Relaxed structures: Co2GeSi

Films of Co2GeSi with (001) faces were cut to different thicknesses. Each has the bulk's composition, and bare surfaces. The in-plane lattice was held at the bulk's, and all atoms relaxed.

The (001) surface of Co2GeSi (P21), 4.5 Å film, relaxed in PBE (VASP):
8
Lattice="4.5282 0 0 0 4.5304 0 0 0 16.6927" pbc="T T F"
Ge 0.852 0.626 6.475
Co 1.505 2.899 6.871
Si 3.086 1.62 7.762
Co 3.801 3.916 7.827
Co 0.628 1.651 8.865
Si 1.344 3.885 8.931
Co 2.925 0.634 9.821
Ge 3.577 2.891 10.218

The (001) surface of Co2GeSi (P21), 13.6 Å film, relaxed in PBE (VASP):
24
Lattice="4.5282 0 0 0 4.5304 0 0 0 25.7809" pbc="T T F"
Ge 0.788 0.591 6.418
Co 1.491 2.823 6.777
Si 3.007 1.564 7.837
Co 3.801 3.9 7.898
Si 1.485 3.85 8.745
Co 0.563 1.639 8.846
Co 2.816 0.675 10.066
Ge 3.715 3.005 10.184
Ge 0.652 0.728 11.049
Co 1.567 2.923 11.143
Co 3.777 3.92 12.418
Si 2.876 1.563 12.498
Si 1.454 3.829 13.283
Co 0.553 1.655 13.363
Co 2.764 0.658 14.638
Ge 3.679 2.994 14.732
Ge 0.615 0.74 15.597
Co 1.514 2.94 15.715
Co 3.767 3.904 16.935
Si 2.845 1.585 17.036
Co 0.529 1.635 17.883
Si 1.323 3.829 17.943
Co 2.839 0.557 19.004
Ge 3.542 2.856 19.363
